Relaxed structures: BaMgPt2In

In BaMgPt2In, one In atom in 5 was replaced by Ge or Cd. All runs used one cell of 25 atoms, in which the atoms and the lattice relaxed.

BaMgPt2In (I-4m2), relaxed in PBEsol:
{"group": "I-4m2", "cell": {"a": 4.381, "c": 11.897}, "sites": [["Ba", "2a", 0, 0, 0], ["In", "2d", 0, 0.5, 0.75], ["Mg", "2c", 0, 0.5, 0.25], ["Pt", "4e", 0, 0, 0.3875]]}

BaMgPt2In (I-4m2), relaxed in r2SCAN+SOC:
{"group": "I-4m2", "cell": {"a": 4.429, "c": 11.905}, "sites": [["Ba", "2a", 0, 0, 0], ["In", "2d", 0, 0.5, 0.75], ["Mg", "2c", 0, 0.5, 0.25], ["Pt", "4e", 0, 0, 0.3867]]}

BaMgPt2In (I-4m2), relaxed in HSE06:
{"group": "I-4m2", "cell": {"a": 4.434, "c": 11.971}, "sites": [["Ba", "2a", 0, 0, 0], ["In", "2d", 0, 0.5, 0.75], ["Mg", "2c", 0, 0.5, 0.25], ["Pt", "4e", 0, 0, 0.3855]]}

BaMgPt2In (I-4m2), relaxed in HSE12:
{"group": "I-4m2", "cell": {"a": 4.43, "c": 11.971}, "sites": [["Ba", "2a", 0, 0, 0], ["In", "2d", 0, 0.5, 0.75], ["Mg", "2c", 0, 0.5, 0.25], ["Pt", "4e", 0, 0, 0.3852]]}

Ge substituting for In in BaMgPt2In (I-4m2), 1 in 5, relaxed in r2SCAN:
{"group": "I-4", "cell": {"a": 9.873, "c": 11.828}, "sites": [["Ba", "2a", 0, 0, 0], ["Ba", "8g", 0.1005, 0.299, 0.4991], ["Ge", "2c", 0, 0.5, 0.25], ["In", "8g", 0.1019, 0.8003, 0.7527], ["Mg", "2d", 0, 0.5, 0.75], ["Mg", "8g", 0.1003, 0.8, 0.249], ["Pt", "4e", 0, 0, 0.3848], ["Pt", "8g", 0.093, 0.3147, 0.1216], ["Pt", "8g", 0.1004, 0.3004, 0.8883]]}

Ge substituting for In in BaMgPt2In (I-4m2), 1 in 5, relaxed in PBEsol:
{"group": "I-4", "cell": {"a": 9.78, "c": 11.751}, "sites": [["Ba", "2a", 0, 0, 0], ["Ba", "8g", 0.1008, 0.2984, 0.4994], ["Ge", "2c", 0, 0.5, 0.25], ["In", "8g", 0.1021, 0.8003, 0.7528], ["Mg", "2d", 0, 0.5, 0.75], ["Mg", "8g", 0.1005, 0.8004, 0.2487], ["Pt", "4e", 0, 0, 0.386], ["Pt", "8g", 0.0928, 0.3154, 0.1199], ["Pt", "8g", 0.1003, 0.3006, 0.89]]}

Ge substituting for In in BaMgPt2In (I-4m2), 1 in 5, relaxed in r2SCAN+SOC:
{"group": "I-4", "cell": {"a": 9.882, "c": 11.765}, "sites": [["Ba", "2a", 0, 0, 0], ["Ba", "8g", 0.1006, 0.299, 0.4991], ["Ge", "2c", 0, 0.5, 0.25], ["In", "8g", 0.1019, 0.8001, 0.7525], ["Mg", "2d", 0, 0.5, 0.75], ["Mg", "8g", 0.1004, 0.8002, 0.2489], ["Pt", "4e", 0, 0, 0.3854], ["Pt", "8g", 0.0932, 0.3145, 0.121], ["Pt", "8g", 0.1001, 0.3004, 0.8892]]}

Ge substituting for In in BaMgPt2In (I-4m2), 1 in 5, relaxed in HSE06:
{"group": "I-4", "cell": {"a": 9.885, "c": 11.84}, "sites": [["Ba", "2a", 0, 0, 0], ["Ba", "8g", 0.1002, 0.2989, 0.4991], ["Ge", "2c", 0, 0.5, 0.25], ["In", "8g", 0.1021, 0.8006, 0.7532], ["Mg", "2d", 0, 0.5, 0.75], ["Mg", "8g", 0.1004, 0.8, 0.2489], ["Pt", "4e", 0, 0, 0.3842], ["Pt", "8g", 0.0926, 0.3156, 0.1224], ["Pt", "8g", 0.1007, 0.3004, 0.8876]]}

Ge substituting for In in BaMgPt2In (I-4m2), 1 in 5, relaxed in HSE12:
{"group": "I-4", "cell": {"a": 9.874, "c": 11.847}, "sites": [["Ba", "2a", 0, 0, 0], ["Ba", "8g", 0.1, 0.2989, 0.4992], ["Ge", "2c", 0, 0.5, 0.25], ["In", "8g", 0.1022, 0.8007, 0.7535], ["Mg", "2d", 0, 0.5, 0.75], ["Mg", "8g", 0.1003, 0.7998, 0.2489], ["Pt", "4e", 0, 0, 0.3839], ["Pt", "8g", 0.0925, 0.3157, 0.1226], ["Pt", "8g", 0.1009, 0.3004, 0.8872]]}

Cd substituting for In in BaMgPt2In (I-4m2), 1 in 5, relaxed in r2SCAN:
{"group": "I-4", "cell": {"a": 9.883, "c": 11.979}, "sites": [["Ba", "2a", 0, 0, 0], ["Ba", "8g", 0.0996, 0.3014, 0.4992], ["Cd", "2c", 0, 0.5, 0.25], ["In", "8g", 0.099, 0.8004, 0.7494], ["Mg", "2d", 0, 0.5, 0.75], ["Mg", "8g", 0.0993, 0.7974, 0.2507], ["Pt", "4e", 0, 0, 0.3866], ["Pt", "8g", 0.1004, 0.3001, 0.8853], ["Pt", "8g", 0.102, 0.2956, 0.1115]]}

Cd substituting for In in BaMgPt2In (I-4m2), 1 in 5, relaxed in PBEsol:
{"group": "I-4", "cell": {"a": 9.778, "c": 11.921}, "sites": [["Ba", "2a", 0, 0, 0], ["Ba", "8g", 0.0996, 0.3013, 0.4993], ["Cd", "2c", 0, 0.5, 0.25], ["In", "8g", 0.0989, 0.8005, 0.7496], ["Mg", "2d", 0, 0.5, 0.75], ["Mg", "8g", 0.0991, 0.7968, 0.2507], ["Pt", "4e", 0, 0, 0.3879], ["Pt", "8g", 0.1007, 0.3, 0.8866], ["Pt", "8g", 0.1017, 0.2959, 0.1102]]}

Cd substituting for In in BaMgPt2In (I-4m2), 1 in 5, relaxed in r2SCAN+SOC:
{"group": "I-4", "cell": {"a": 9.892, "c": 11.923}, "sites": [["Ba", "2a", 0, 0, 0], ["Ba", "8g", 0.0995, 0.3015, 0.4991], ["Cd", "2c", 0, 0.5, 0.25], ["In", "8g", 0.0991, 0.8003, 0.7495], ["Mg", "2d", 0, 0.5, 0.75], ["Mg", "8g", 0.0993, 0.7975, 0.2507], ["Pt", "4e", 0, 0, 0.3872], ["Pt", "8g", 0.1005, 0.3001, 0.886], ["Pt", "8g", 0.102, 0.2956, 0.1109]]}

Cd substituting for In in BaMgPt2In (I-4m2), 1 in 5, relaxed in HSE06:
{"group": "I-4", "cell": {"a": 9.904, "c": 11.99}, "sites": [["Ba", "2a", 0, 0, 0], ["Ba", "8g", 0.0997, 0.3014, 0.4993], ["Cd", "2c", 0, 0.5, 0.25], ["In", "8g", 0.0989, 0.8004, 0.7493], ["Mg", "2d", 0, 0.5, 0.75], ["Mg", "8g", 0.0992, 0.7973, 0.2507], ["Pt", "4e", 0, 0, 0.3859], ["Pt", "8g", 0.1005, 0.3001, 0.8847], ["Pt", "8g", 0.1023, 0.2951, 0.1119]]}

Cd substituting for In in BaMgPt2In (I-4m2), 1 in 5, relaxed in HSE12:
{"group": "I-4", "cell": {"a": 9.895, "c": 11.993}, "sites": [["Ba", "2a", 0, 0, 0], ["Ba", "8g", 0.0998, 0.3014, 0.4993], ["Cd", "2c", 0, 0.5, 0.25], ["In", "8g", 0.0989, 0.8004, 0.7492], ["Mg", "2d", 0, 0.5, 0.75], ["Mg", "8g", 0.0993, 0.7974, 0.2508], ["Pt", "4e", 0, 0, 0.3857], ["Pt", "8g", 0.1004, 0.3001, 0.8844], ["Pt", "8g", 0.1023, 0.295, 0.1121]]}
